Trigonal Mo2Ir2Pt from first principles

Mo2Ir2Pt was modelled from Mo2Ru2Pt (P3m1; itself made from Ru by substitution) by replacing Ru by Ir.

PBEsol: plane-wave DFT (VASP), gave the structure
PET-OMat-S: machine-learned potential, relaxed for itself

Computing times, on virtual CPUs of a shared server
Method | k-points | One run
PBEsol (VASP) | 14×14×2 | 3.5 min on 4 CPUs
r2SCAN+rVV10 (VASP) | 14×14×2 | 29 min on 8 CPUs
PET-OMat-S | n/a | under 1 s on 1 CPU
One run is the wall time to compute the 10-atom cell from scratch, at fixed geometry with those k-points, plus any analysis of its bands, orbitals and charges, which differs between methods.

The density of states is a broadened average over interpolated bands, and can be 20% or more from the value at the Fermi level itself.

{"space_group": "P3m1 (No. 156)", "abc_angstrom": [2.761, 2.761, 22.204], "angles": [90, 90, 120], "sites": [["Mo", "1a", 0, 0, 0.2474], ["Mo", "1a", 0, 0, 0.4513], ["Mo", "1a", 0, 0, 0.651], ["Mo", "1b", 0.3333, 0.6667, 0.9518], ["Ir", "1a", 0, 0, 0.0477], ["Ir", "1b", 0.3333, 0.6667, 0.1513], ["Ir", "1b", 0.3333, 0.6667, 0.5506], ["Ir", "1b", 0.3333, 0.6667, 0.7464], ["Pt", "1b", 0.3333, 0.6667, 0.3497], ["Pt", "1a", 0, 0, 0.8527]]}

Property | Method and value
Formation energy (eV/atom) | PBEsol gives −0.210, PET-OMat-S gives −0.224
Volume per atom (Å³) | PBEsol gives 14.66, PET-OMat-S gives 15.11
Bulk modulus (GPa) | PET-OMat-S gives 268
Density of states at E_F (states/eV per atom) | PBEsol gives 0.80

It has no band gap in PBEsol, and the states at the Fermi level are mainly Mo d and Ir d.

At 0 K, PET-OMat-S finds no imaginary vibration in a supercell of 40 atoms.